Orthorhombic Co2NiRh2CuAl6 from first principles

Co2NiRh2CuAl6 was derived from Co2Ni3CuAl6 (Pmm2; itself made from NiAl by substitution) by replacing 66.7% of the Ni by Pt in an ordered pattern, then replacing Pt by Rh.

The geometry is from PBEsol (VASP, 500 eV cutoff) under symmetry constraints. Values from the machine-learned potential MACE-MPA-0 follow a separate relaxation.

Computing times, on virtual CPUs of a shared server
Method | k-points | One run
PBEsol (VASP) | 11×8×3 | 2 min on 4 CPUs
r2SCAN (VASP) | 11×8×3 | 7.3 min on 4 CPUs
MACE-MPA-0 | n/a | under 1 s on 1 CPU
One run is the wall time to compute the 12-atom cell from scratch, at fixed geometry with those k-points, plus any analysis of its bands, orbitals and charges, which differs between methods.

The density of states is a broadened average over interpolated bands, and can be 20% or more from the value at the Fermi level itself. The properties listed below are for a state with no moment on Co or Ni.

The crystal is orthorhombic (Pmm2). Its primitive cell in POSCAR format:
Co2NiRh2CuAl6
1.0
0 0 -2.8873
0 4.1222 0
12.3873 0 0
Al Co Rh Ni Cu
6 2 2 1 1
Direct
0.5 0.5 0.006
0.5 0 0.1612
0.5 0.5 0.3285
0.5 0 0.5007
0.5 0.5 0.66
0.5 0 0.8439
0 0 0.004
0 0.5 0.1648
0 0 0.3302
0 0.5 0.834
0 0.5 0.4941
0 0 0.6724

At 0 K, MACE-MPA-0 finds no imaginary vibration in a supercell of 48 atoms.

Property | Method and value
Formation energy (eV/atom) | PBEsol gives −0.714, MACE-MPA-0 gives −0.704
Volume per atom (Å³) | PBEsol gives 12.29, MACE-MPA-0 gives 12.60
Bulk modulus (GPa) | MACE-MPA-0 gives 180
Density of states within 0.4 eV of E_F (states/eV per atom) | PBEsol gives 0.36

It has no band gap in PBEsol.